Relaxed structures: In4AlPAs4

In In4AlPAs4, a fraction x of the Al atoms was replaced by Ga. Every composition used one cell of 20 atoms with 2 of these sites, and the atoms and the lattice relaxed.

In4GaPAs4 (Cm), relaxed in PBE (VASP):
{"group": "Cm", "cell": {"a": 7.394, "b": 4.305, "c": 17.676, "beta": 97.84}, "sites": [["As", "2a", 0.1036, 0.5, 0.8078], ["As", "2a", 0.2009, 0, 0.6014], ["As", "2a", 0.4001, 0, 0.1999], ["As", "2a", 0.4977, 0.5, 0.9926], ["Ga", "2a", 0.1498, 0.5, 0.9501], ["In", "2a", 0.0475, 0, 0.1455], ["In", "2a", 0.2512, 0, 0.7537], ["In", "2a", 0.3482, 0.5, 0.5469], ["In", "2a", 0.4507, 0, 0.3524], ["P", "2a", 0.3004, 0.5, 0.3997]]}
